Computed properties of Ca6PdSb2 (P-62m)

The starting structure is a calculated one from the Alexandria database (agm002259949).

Method
VASP relaxed the cell in r2SCAN, with PBE PAW potentials (Ca_sv, Pd, Sb), a 450 eV cutoff, Gaussian smearing of 0.1 eV. A copy was also relaxed with PBEsol (GPAW), the machine-learned potential MACE-MPA-0 and rMS-RPBEl (VASP).

Computing times, on virtual CPUs of a shared Intel Xeon server
Method | k-points | One run
r2SCAN (VASP) | 4×4×7 | not given
PBEsol (GPAW) | 4×4×7 | 7.9 min on 4 CPUs
rMS-RPBEl (VASP) | 4×4×7 | not given
LAK (VASP) | 4×4×7 | not given
HSE06 (VASP) | 4×4×8 | not given
MACE-MPA-0 | n/a | under 1 s on 1 CPU
One run is the wall time to compute the 9-atom cell from scratch, at fixed geometry with those k-points, plus any analysis of its bands, orbitals and charges, which differs between methods. HSE06 (VASP) takes its exact exchange from every second k-point along each axis.

rMS-RPBEl is a regularised meta-GGA “made simple”, meant for molecules on metals. The density of states is a broadened average over interpolated bands, and can be 20% or more from the value at the Fermi level itself.

Structure
The crystal is hexagonal (P-62m). Its primitive cell in fractional coordinates:
a, b, c = 8.339, 8.339, 4.512 Å; α, β, γ = 90°, 90°, 120°
Ca 0.4109 0 0
Ca 0.5891 0.5891 0
Ca 0 0.4109 0
Ca 0.7544 0 0.5
Ca 0.2456 0.2456 0.5
Ca 0 0.7544 0.5
Pd 0 0 0
Sb 0.3333 0.6667 0.5
Sb 0.6667 0.3333 0.5

Properties
Formation energy (eV/atom): r2SCAN gives −0.835, PBEsol gives −0.742, MACE-MPA-0 gives −0.760, rMS-RPBEl gives −0.696
Bulk modulus (GPa): PBEsol gives 40, MACE-MPA-0 gives 36
Density of states within 0.4 eV of E_F (states/eV per atom): r2SCAN gives 0.54, PBEsol gives 0.59, rMS-RPBEl gives 0.56
Shear modulus (GPa): PBEsol gives 22, MACE-MPA-0 gives 23

Stability
At 0 K, MACE-MPA-0 finds no imaginary vibration in a supercell of 72 atoms.